Relaxed structures: Co2NiSi6

In Co2NiSi6, every Co atom was replaced by Ru, Pd or Ir. Each began in the structure of Co2NiSi6, and the atoms and the lattice relaxed within its symmetry.

Pd2NiSi6 (I4/mmm), held on the lattice of Co2NiSi6, relaxed in PBEsol:
{"group": "I4/mmm", "cell": {"a": 3.764, "c": 15.993}, "sites": [["Ni", "2a", 0, 0, 0], ["Pd", "4e", 0, 0, 0.3379], ["Si", "4d", 0, 0.5, 0.25], ["Si", "8g", 0, 0.5, 0.0759]]}
